Crystal record: Nb4S3Te5 (Pm)

Nb4S3Te5 was built from W4S3Te5 (Pm; itself made from WTe2 by substitution) by replacing W by Nb.

We optimised the atoms and lattice with plane-wave r2SCAN+D3(BJ) in VASP, keeping the symmetry. For comparison we relaxed it with rev-vdW-DF2 (VASP).

Computing times, on virtual CPUs of a shared Intel Xeon server
Method | k-points | One run
r2SCAN+D3(BJ) (VASP) | 5×9×2 | 5.7 min on 2 CPUs
rev-vdW-DF2 (VASP) | 5×9×2 | 2.7 min on 8 CPUs
r2SCAN (VASP) | 5×9×2 | 15 min on 2 CPUs
One run is the wall time to compute the 12-atom cell from scratch, at fixed geometry with those k-points, plus any analysis of its bands, orbitals and charges, which differs between methods.

The formation energy's elemental references include the S8 molecule. The density of states is a broadened average over interpolated bands, and can be 20% or more from the value at the Fermi level itself.

Property | r2SCAN+D3(BJ) | rev-vdW-DF2
Formation energy (eV/atom) | −0.766 | −0.696
Volume per atom (Å³) | 24.75 | 24.39
Density of states within 0.4 eV of E_F (states/eV per atom) | 0.53 | 0.60

It has no band gap in r2SCAN+D3(BJ), and the states at the Fermi level are mainly Nb d.

Monoclinic, Pm (No. 6), with a = 6.115 Å, b = 3.551 Å, c = 13.697 Å, β = 93.0°
S 1b (0.793, 1/2, 0.5974), 1a (0.532, 0, 0.8801), 1b (0.438, 1/2, 0.3906)
Te 1b (0.735, 1/2, 0.1255), 1a (0.299, 0, 0.6358), 1a (0.233, 0, 0.1198), 1a (0.935, 0, 0.3562), 1b (0.032, 1/2, 0.8476)
Nb 1b (0.118, 1/2, 0.4956), 1a (0.870, 0, 0.9848), 1b (0.399, 1/2, 0.9815), 1a (0.615, 0, 0.4946)